Relaxed structures: In2AlGaTe4

In In2AlGaTe4, one Al atom in 4 was replaced by Si, Zn or Ge. All runs used one cell of 32 atoms, in which the atoms and the lattice relaxed.

Si substituting for Al in In2AlGaTe4 (P3m1), 1 in 4, spin-polarized, relaxed in r2SCAN+D3(BJ) (VASP):
{"group": "P3m1", "cell": {"a": 8.389, "c": 17.531}, "sites": [["Al", "3d", 0.0007, 0.5003, 0.4294], ["Ga", "1a", 0, 0, 0.5684], ["Ga", "3d", 0.0027, 0.5013, 0.5699], ["In", "1b", "1/3", "2/3", 0.0789], ["In", "1b", "1/3", "2/3", 0.9205], ["In", "3d", 0.3336, 0.1668, 0.9212], ["In", "3d", 0.3338, 0.1669, 0.0794], ["Si", "1a", 0, 0, 0.4269], ["Te", "1a", 0, 0, 0.1616], ["Te", "1a", 0, 0, 0.8392], ["Te", "1b", "1/3", "2/3", 0.3611], ["Te", "1b", "1/3", "2/3", 0.6409], ["Te", "3d", 0.0001, 0.5001, 0.1619], ["Te", "3d", 0.3318, 0.1659, 0.6379], ["Te", "3d", 0.338, 0.169, 0.3626], ["Te", "3d", 0.5004, 0.0008, 0.8386]]}

Si substituting for Al in In2AlGaTe4 (P3m1), 1 in 4, spin-polarized, relaxed in rev-vdW-DF2 (VASP):
{"group": "P3m1", "cell": {"a": 8.434, "c": 17.449}, "sites": [["Al", "3d", 0.0017, 0.5009, 0.4287], ["Ga", "1a", 0, 0, 0.5703], ["Ga", "3d", 0.0025, 0.5012, 0.5711], ["In", "1b", "1/3", "2/3", 0.0798], ["In", "1b", "1/3", "2/3", 0.9191], ["In", "3d", 0.3336, 0.1668, 0.9199], ["In", "3d", 0.3337, 0.1669, 0.0803], ["Si", "1a", 0, 0, 0.4268], ["Te", "1a", 0, 0, 0.1647], ["Te", "1a", 0, 0, 0.8359], ["Te", "1b", "1/3", "2/3", 0.3576], ["Te", "1b", "1/3", "2/3", 0.644], ["Te", "3d", 0.0003, 0.5001, 0.165], ["Te", "3d", 0.3325, 0.1662, 0.6413], ["Te", "3d", 0.3357, 0.1678, 0.3592], ["Te", "3d", 0.5005, 0.0009, 0.8352]]}

Zn substituting for Al in In2AlGaTe4 (P3m1), 1 in 4, spin-polarized, relaxed in r2SCAN+D3(BJ) (VASP):
{"group": "P3m1", "cell": {"a": 8.4, "c": 17.316}, "sites": [["Al", "3d", 0.5033, 0.0066, 0.4269], ["Ga", "1a", 0, 0, 0.5684], ["Ga", "3d", 0.5011, 0.0022, 0.5711], ["In", "1b", "1/3", "2/3", 0.0797], ["In", "1b", "1/3", "2/3", 0.9193], ["In", "3d", 0.3334, 0.1667, 0.0799], ["In", "3d", 0.3336, 0.1668, 0.9197], ["Te", "1a", 0, 0, 0.1627], ["Te", "1a", 0, 0, 0.837], ["Te", "1b", "1/3", "2/3", 0.3646], ["Te", "1b", "1/3", "2/3", 0.639], ["Te", "3d", 0.0002, 0.5001, 0.1628], ["Te", "3d", 0.3324, 0.1662, 0.3625], ["Te", "3d", 0.3331, 0.1665, 0.6408], ["Te", "3d", 0.5001, 0.0002, 0.8365], ["Zn", "1a", 0, 0, 0.4287]]}

Zn substituting for Al in In2AlGaTe4 (P3m1), 1 in 4, spin-polarized, relaxed in rev-vdW-DF2 (VASP):
{"group": "P3m1", "cell": {"a": 8.452, "c": 17.28}, "sites": [["Al", "3d", 0.5034, 0.0068, 0.4264], ["Ga", "1a", 0, 0, 0.5686], ["Ga", "3d", 0.5014, 0.0029, 0.572], ["In", "1b", "1/3", "2/3", 0.0804], ["In", "1b", "1/3", "2/3", 0.9184], ["In", "3d", 0.3336, 0.1668, 0.0806], ["In", "3d", 0.3338, 0.1669, 0.9188], ["Te", "1a", 0, 0, 0.165], ["Te", "1a", 0, 0, 0.8346], ["Te", "1b", "1/3", "2/3", 0.3624], ["Te", "1b", "1/3", "2/3", 0.6414], ["Te", "3d", 0.0002, 0.5001, 0.1652], ["Te", "3d", 0.3328, 0.1664, 0.3599], ["Te", "3d", 0.333, 0.1665, 0.6436], ["Te", "3d", 0.5001, 0.0002, 0.8339], ["Zn", "1a", 0, 0, 0.4276]]}

Ge substituting for Al in In2AlGaTe4 (P3m1), 1 in 4, spin-polarized, relaxed in r2SCAN+D3(BJ) (VASP):
{"group": "P3m1", "cell": {"a": 8.4, "c": 17.576}, "sites": [["Al", "3d", 0.5009, 0.0018, 0.4289], ["Ga", "1a", 0, 0, 0.5746], ["Ga", "3d", 0.0015, 0.5008, 0.5695], ["Ge", "1a", 0, 0, 0.4291], ["In", "1b", "1/3", "2/3", 0.0785], ["In", "1b", "1/3", "2/3", 0.9205], ["In", "3d", 0.3335, 0.1667, 0.079], ["In", "3d", 0.3336, 0.1668, 0.9211], ["Te", "1a", 0, 0, 0.1611], ["Te", "1a", 0, 0, 0.8395], ["Te", "1b", "1/3", "2/3", 0.3625], ["Te", "1b", "1/3", "2/3", 0.6396], ["Te", "3d", 0.0003, 0.5001, 0.161], ["Te", "3d", 0.3361, 0.1681, 0.6397], ["Te", "3d", 0.3436, 0.1718, 0.3602], ["Te", "3d", 0.5003, 0.0006, 0.8389]]}

Ge substituting for Al in In2AlGaTe4 (P3m1), 1 in 4, spin-polarized, relaxed in rev-vdW-DF2 (VASP):
{"group": "P3m1", "cell": {"a": 8.449, "c": 17.496}, "sites": [["Al", "3d", 0.5009, 0.0019, 0.4282], ["Ga", "1a", 0, 0, 0.5764], ["Ga", "3d", 0.0007, 0.5004, 0.5707], ["Ge", "1a", 0, 0, 0.4284], ["In", "1b", "1/3", "2/3", 0.0791], ["In", "1b", "1/3", "2/3", 0.919], ["In", "3d", 0.334, 0.167, 0.0798], ["In", "3d", 0.3341, 0.1671, 0.92], ["Te", "1a", 0, 0, 0.1635], ["Te", "1a", 0, 0, 0.8369], ["Te", "1b", "1/3", "2/3", 0.36], ["Te", "1b", "1/3", "2/3", 0.6421], ["Te", "3d", 0.0005, 0.5002, 0.1638], ["Te", "3d", 0.3374, 0.1687, 0.6432], ["Te", "3d", 0.3431, 0.1716, 0.3569], ["Te", "3d", 0.5005, 0.001, 0.8356]]}
